IrCo3Pt (R3m)

The starting structure is that of Co (Fm-3m), with 1/5 of the Co replaced by Pt and 1/5 of the Co replaced by Ir in one ordered arrangement.

Structure relaxed by PBEsol in the program VASP. Also run on that structure: mBEEF (VASP). Relaxed separately: the machine-learned potential SevenNet-l3i5 and r2SCAN (VASP).

Computing times, on virtual CPUs of a shared Intel Xeon server
Method | k-points | One run
PBEsol (VASP) | 15×15×15 | not given
mBEEF (VASP) | 15×15×15 | not given
r2SCAN (VASP) | 15×15×15 | not given
SevenNet-l3i5 | n/a | under 1 s on 1 CPU
PBEsol+DMFT (w2dynamics) | 14×14×14 | 14 min on 8 CPUs
One run is the wall time to compute the 5-atom cell from scratch, at fixed geometry with those k-points, plus any analysis of its bands, orbitals and charges, which differs between methods. DMFT's k-points and times are for primitive cells, which can have fewer atoms, and one run covers its bands and all the iterations of its loop.

mBEEF is a meta-GGA that was fitted to molecules, solids and adsorption together. The density of states is a broadened average over interpolated bands, and can be 20% or more from the value at the Fermi level itself. The spins were started parallel, and another order may lie lower.

The crystal is trigonal (R3m). Its primitive cell in POSCAR format:
IrCo3Pt
1.0
-1.3131 2.2744 0
1.3131 2.2744 0
-1.3131 -0.7581 -10.3809
Co Ir Pt
3 1 1
Direct
0.596 0.8081 0.2121
0.2027 0.5947 0.392
0.4013 0.1974 0.7961
0.801 0.3979 0.5969
0.999 0.0019 0.0029

At 0 K, SevenNet-l3i5 finds a vibration that is very soft or unstable. In PBEsol it is unstable against its elements.

Formation energy (eV/atom): PBEsol gives 0.050, SevenNet-l3i5 gives −0.004, r2SCAN gives 0.005
Spin moment per atom (μB): PBEsol gives 1.11, mBEEF gives 1.28, r2SCAN gives 1.33
Volume per atom (Å³): PBEsol gives 12.40, SevenNet-l3i5 gives 12.97, r2SCAN gives 12.76
Bulk modulus (GPa): SevenNet-l3i5 gives 241
Density of states at E_F (states/eV per atom): PBEsol gives 1.25, mBEEF gives 0.97, r2SCAN gives 0.89

It has no band gap in PBEsol, and the states at the Fermi level are mainly Co d and Ir d. In Quantum ESPRESSO, PBEsol gives a density of states at E_F of 1.14 states/eV per atom. Dynamical mean-field theory (PBEsol+DMFT in w2dynamics; U = 7.3 eV and J = 0.88 eV on Co d) describes the paramagnet at 600 K. Such results depend on U and J. The paramagnet is a metal whose quasiparticles are damped, so its mass enhancement is rough. It has a mass enhancement of 2.2 and unscreened d moments of up to 1.0 μB.